Crystal record: In5PAs4 (I-4m2)

In5PAs4 was built from Al5PAs4 (I-4m2; itself made from AlAs by substitution) by replacing Al by In.

VASP relaxed the cell in PBEsol, with PBE PAW potentials (P, As, In_d), a 450 eV cutoff, Gaussian smearing of 0.02 eV. A copy was also relaxed with the machine-learned potential PET-MAD-S 1.6.

Computing times, on virtual CPUs of a shared server
Method | k-points | One run
PBEsol (VASP) | 5×5×5 | 3.9 min on 1 CPU
PET-MAD-S 1.6 | n/a | under 1 s on 1 CPU
One run is the wall time to compute the 10-atom cell from scratch, at fixed geometry with those k-points, plus any analysis of its bands, orbitals and charges, which differs between methods.

The formation energy's elemental references include orthorhombic P.

{"space_group": "I-4m2 (No. 119)", "abc_angstrom": [4.291, 4.291, 30.065], "angles": [90, 90, 90], "sites": [["In", "4e", 0, 0, 0.2028], ["In", "4e", 0, 0, 0.3985], ["In", "2a", 0, 0, 0], ["P", "2d", 0.5, 0, 0.25], ["As", "4f", 0, 0.5, 0.1521], ["As", "4f", 0.5, 0, 0.0507]]}

Property | PBEsol | PET-MAD-S 1.6
Formation energy (eV/atom) | −0.187 | −0.376
Volume per atom (Å³) | 27.68 | 27.86
Bulk modulus (GPa) | n/a | 57

It has no band gap in PBEsol.

The measured band gap is 0.564 eV at 0 K (Wei, 2011; on samples of about this composition whose sites are disordered), while PBEsol gives 0.00 eV.

At 0 K, PET-MAD-S 1.6 finds no imaginary vibration in a supercell of 40 atoms.